Relaxed structures: MgSiO3

In MgSiO3, every Mg atom was replaced by Ca or Cd. Each began in the structure of MgSiO3, and the atoms and the lattice relaxed within its symmetry.

MgSiO3 (R3c), relaxed in PBE (VASP):
{"group": "R3c", "cell": {"a": 4.877, "c": 12.568}, "sites": [["Mg", "6a", 0, 0, 0.3682], ["O", "18b", 0.0073, 0.4019, 0.9108], ["Si", "6a", 0, 0, 0.1495]]}

MgSiO3 (R3c), relaxed in RPBE (GPAW):
{"group": "R3c", "cell": {"a": 4.929, "c": 12.716}, "sites": [["Mg", "6a", 0, 0, 0.1323], ["O", "18b", 0.0683, 0.3406, 0.4223], ["Si", "6a", 0, 0, 0.3509]]}

MgSiO3 (R3c), relaxed in rSCAN (VASP):
{"group": "R3c", "cell": {"a": 4.817, "c": 12.415}, "sites": [["Mg", "6a", 0, 0, 0.3678], ["O", "18b", 0.0074, 0.402, 0.9107], ["Si", "6a", 0, 0, 0.15]]}

MgSiO3 (R3c), relaxed in PBEsol (CP2K):
{"group": "R3c", "cell": {"a": 4.895, "c": 12.4}, "sites": [["Mg", "6a", 0, 0, 0.1256], ["O", "18b", 0.0738, 0.3405, 0.4246], ["Si", "6a", 0, 0, 0.3506]]}

CaSiO3 (R-3c), relaxed in PBE (VASP):
{"group": "R-3c", "cell": {"a": 5.111, "c": 12.47}, "sites": [["Ca", "6a", 0, 0, 0.25], ["O", "18e", 0, 0.4691, 0.75], ["Si", "6b", 0, 0, 0]]}

CaSiO3 (R-3c), relaxed in rSCAN (VASP):
{"group": "R-3c", "cell": {"a": 5.051, "c": 12.344}, "sites": [["Ca", "6a", 0, 0, 0.25], ["O", "18e", 0, 0.4782, 0.75], ["Si", "6b", 0, 0, 0]]}

CaSiO3 (R-3c), relaxed in PBEsol (CP2K):
{"group": "R-3c", "cell": {"a": 5.087, "c": 12.397}, "sites": [["Ca", "6a", 0, 0, 0.25], ["O", "18e", 0, 0.4672, 0.75], ["Si", "6b", 0, 0, 0]]}

CdSiO3 (R-3c), relaxed in PBE (VASP):
{"group": "R-3c", "cell": {"a": 5.124, "c": 12.578}, "sites": [["Cd", "6a", 0, 0, 0.25], ["O", "18e", 0, 0.4363, 0.75], ["Si", "6b", 0, 0, 0]]}

CdSiO3 (R-3c), relaxed in RPBE (GPAW):
{"group": "R-3c", "cell": {"a": 5.164, "c": 12.701}, "sites": [["Cd", "6a", 0, 0, 0.25], ["O", "18e", 0, 0.4334, 0.75], ["Si", "6b", 0, 0, 0]]}

CdSiO3 (R-3c), relaxed in rSCAN (VASP):
{"group": "R-3c", "cell": {"a": 5.064, "c": 12.412}, "sites": [["Cd", "6a", 0, 0, 0.25], ["O", "18e", 0, 0.4396, 0.75], ["Si", "6b", 0, 0, 0]]}

CdSiO3 (R-3c), relaxed in PBEsol (CP2K):
{"group": "R-3c", "cell": {"a": 5.097, "c": 12.492}, "sites": [["Cd", "6a", 0, 0, 0.25], ["O", "18e", 0, 0.434, 0.75], ["Si", "6b", 0, 0, 0]]}

CdSiO3 (R-3c), held on the lattice of MgSiO3, relaxed in PBE (VASP):
{"group": "R-3c", "cell": {"a": 4.877, "c": 12.571}, "sites": [["Cd", "6a", 0, 0, 0.25], ["O", "18e", 0, 0.4419, 0.75], ["Si", "6b", 0, 0, 0]]}

CdSiO3 (R-3c), held on the lattice of MgSiO3, relaxed in rSCAN (VASP):
{"group": "R-3c", "cell": {"a": 4.817, "c": 12.414}, "sites": [["Cd", "6a", 0, 0, 0.25], ["O", "18e", 0, 0.4452, 0.75], ["Si", "6b", 0, 0, 0]]}

CdSiO3 (R-3c), held on the lattice of MgSiO3, relaxed in PBEsol (CP2K):
{"group": "R-3c", "cell": {"a": 4.895, "c": 12.403}, "sites": [["Cd", "6a", 0, 0, 0.25], ["O", "18e", 0, 0.4386, 0.75], ["Si", "6b", 0, 0, 0]]}
